Relaxed structures: In4Ga3As7

One point defect at a time was put into In4Ga3As7: In vacancy (site 3 of 4); In vacancy (site 4 of 4). The perfect cell has 28 atoms. Its lattice was held, and the atoms relaxed.

A neutral In vacancy (site 3 of 4) in In4Ga3As7 (P1), 28-atom cell, relaxed in r2SCAN:
27
Lattice="0 -8.364 0 9.1038 -2.091 0.0078 -3.825 4.182 9.525" pbc="T T T"
As 0.124 -4.176 0.039
As 0.187 -8.372 0.053
In 7.659 -8.395 0.346
In 7.639 -4.148 0.352
As 3.383 -2.105 1.389
As 3.306 -6.273 1.478
Ga 1.964 -4.142 1.738
Ga 2.005 -0.05 1.745
As 6.605 -8.371 2.812
As 6.607 -4.173 2.812
Ga 5.233 -6.269 3.074
Ga 5.196 -2.09 3.078
As 0.841 -4.183 3.969
As 0.825 -0.003 3.951
Ga -0.515 -2.095 4.322
Ga -0.537 -6.268 4.367
As 4.344 -6.283 5.363
As 4.305 -2.063 5.4
In 2.779 -4.192 5.836
In 2.74 0.032 5.805
As -1.305 -2.094 6.661
As -1.026 2.08 6.787
In -2.726 -4.27 7.079
In -2.731 0.082 7.083
As 1.741 -4.462 8.249
As 1.735 0.279 8.236
In 0.578 -2.091 8.546

A neutral In vacancy (site 3 of 4) in In4Ga3As7 (P1), 28-atom cell, relaxed in PBEsol:
27
Lattice="0 -8.3458 0 9.0789 -2.0865 0.0091 -3.8133 4.1729 9.5048" pbc="T T T"
As 0.104 -4.164 0.035
As 0.18 -8.355 0.053
In 7.615 -8.381 0.336
In 7.588 -4.131 0.334
As 3.402 -2.107 1.293
As 3.294 -6.259 1.459
Ga 1.96 -4.119 1.727
Ga 2.017 -0.068 1.735
As 6.587 -8.362 2.818
As 6.583 -4.162 2.806
Ga 5.216 -6.259 3.06
Ga 5.15 -2.086 3.058
As 0.836 -0.004 3.943
As 0.854 -4.178 3.964
Ga -0.505 -2.092 4.31
Ga -0.526 -6.255 4.381
As 4.344 -6.272 5.362
As 4.293 -2.054 5.4
In 2.728 0.035 5.818
In 2.776 -4.186 5.85
As -1.292 -2.088 6.653
As -0.943 2.068 6.833
In -2.699 -4.281 7.071
In -2.714 0.097 7.072
As 1.684 -4.516 8.237
As 1.662 0.368 8.225
In 0.611 -2.08 8.519

A neutral In vacancy (site 4 of 4) in In4Ga3As7 (P1), 28-atom cell, relaxed in r2SCAN:
27
Lattice="0 -8.364 0 9.1038 -2.091 0.0078 -3.825 4.182 9.525" pbc="T T T"
As 0.166 -4.183 0.047
In 7.836 -8.467 0.4
In 7.78 -4.102 0.394
As 3.3 -6.291 1.536
As 3.304 -2.079 1.523
Ga 1.94 -4.18 1.771
Ga 1.855 -0.002 1.762
As 6.637 -8.371 2.788
As 6.647 -4.18 2.804
Ga 5.255 -6.27 3.123
Ga 5.264 -2.092 3.083
As 0.815 -4.185 3.992
As 0.773 0.03 4.037
Ga -0.587 -6.233 4.416
Ga -0.56 -2.1 4.449
As 4.321 -2.09 5.353
As 4.611 -6.281 5.496
In 2.883 -4.273 5.702
In 2.875 0.089 5.705
As -1.544 -2.331 6.702
As -1.561 2.349 6.693
In -2.751 0.004 7.061
As 1.999 -4.195 8.201
As 1.925 0.007 8.181
In 0.395 -2.129 8.519
In 0.367 2.125 8.513
As -3.497 -4.211 9.356

A neutral In vacancy (site 4 of 4) in In4Ga3As7 (P1), 28-atom cell, relaxed in PBEsol:
27
Lattice="0 -8.3458 0 9.0789 -2.0865 0.0091 -3.8133 4.1729 9.5048" pbc="T T T"
As 0.162 -4.172 0.035
In 7.823 -8.462 0.393
In 7.757 -4.079 0.38
As 3.29 -6.282 1.539
As 3.289 -2.07 1.519
Ga 1.829 -0.002 1.746
Ga 1.932 -4.172 1.765
As 6.628 -8.353 2.779
As 6.642 -4.173 2.797
Ga 5.245 -6.255 3.129
Ga 5.257 -2.089 3.073
As 0.82 -4.179 3.996
As 0.768 0.032 4.038
Ga -0.59 -6.216 4.43
Ga -0.557 -2.098 4.467
As 4.322 -2.087 5.35
As 4.677 -6.275 5.539
In 2.897 -4.286 5.692
In 2.882 0.105 5.686
As -1.592 -2.393 6.705
As -1.622 2.423 6.69
In -2.708 0.007 7.04
As 1.991 -4.188 8.181
As 1.906 0.011 8.154
In 0.376 -2.125 8.495
In 0.34 2.124 8.483
As -3.463 -4.205 9.264
